Computed properties of Sc2PdGa2 (P4/mbm)

Sc2PdGa2 was built from Sc2AgGa2 (P4/mbm) by replacing Ag by Pd.

Our DFT code relaxed the cell in r2SCAN, with our DFT code's soft PAW datasets, plane waves to 500 eV, Gaussian smearing of 0.1 eV. A copy was also relaxed with the hybrid HSE06 (our DFT code) and PBEsol (our DFT code).

Computing times, on virtual CPUs of a shared AMD EPYC server
Method | k-points | One run
r2SCAN (our DFT code) | 4×4×7 | 36 s on 1 CPU
PBEsol (our DFT code) | 4×4×7 | 20 s on 1 CPU
SCAN (GPAW) | 4×4×7 | not given
HISS (our DFT code) | 4×4×7 | 51 s on 4 CPUs
HSE06 (our DFT code) | 4×4×7 | 69 s on 4 CPUs
One run is the wall time to compute the 10-atom cell from scratch, at fixed geometry with those k-points, plus any analysis of its bands, orbitals and charges, which differs between methods.

HSE06 tends to make a metal's bands too wide and its moments too large, so a GGA is often nearer to measurement. The density of states is a broadened average over interpolated bands, and can be 20% or more from the value at the Fermi level itself.

data_Sc2PdGa2
_symmetry_space_group_name_H-M 'P4/mbm'
_symmetry_Int_Tables_number 127
_cell_length_a 6.676
_cell_length_b 6.676
_cell_length_c 4.048
_cell_angle_alpha 90
_cell_angle_beta 90
_cell_angle_gamma 90
loop_
_atom_site_label
_atom_site_fract_x
_atom_site_fract_y
_atom_site_fract_z
Sc1 0.3306 0.1694 0
Ga1 0.1342 0.3658 0.5
Pd1 0 0 0.5

Property | Method and value
Formation energy (eV/atom) | r2SCAN gives −0.813, HSE06 gives −0.855, PBEsol gives −0.784
Volume per atom (Å³) | r2SCAN gives 18.04, HSE06 gives 18.22, PBEsol gives 17.59
Bulk modulus (GPa) | r2SCAN gives 103, HSE06 gives 100, PBEsol gives 106
Density of states at E_F (states/eV per atom) | r2SCAN gives 0.60, HSE06 gives 0.49, PBEsol gives 0.62
Shear modulus (GPa) | r2SCAN gives 51, HSE06 gives 50, PBEsol gives 50
Highest phonon at Γ (cm⁻¹) | PBEsol gives 297

It has no band gap in r2SCAN, and the states at the Fermi level are mainly Sc d and Ga p. It has none in HISS or HSE06 either. The machine-learned potential SevenNet-l3i5 disagrees on the shear modulus, giving 28 GPa.

At 0 K, PBEsol finds no imaginary vibration at the zone centre, though the machine-learned potential SevenNet-l3i5 finds a vibration that is very soft or unstable.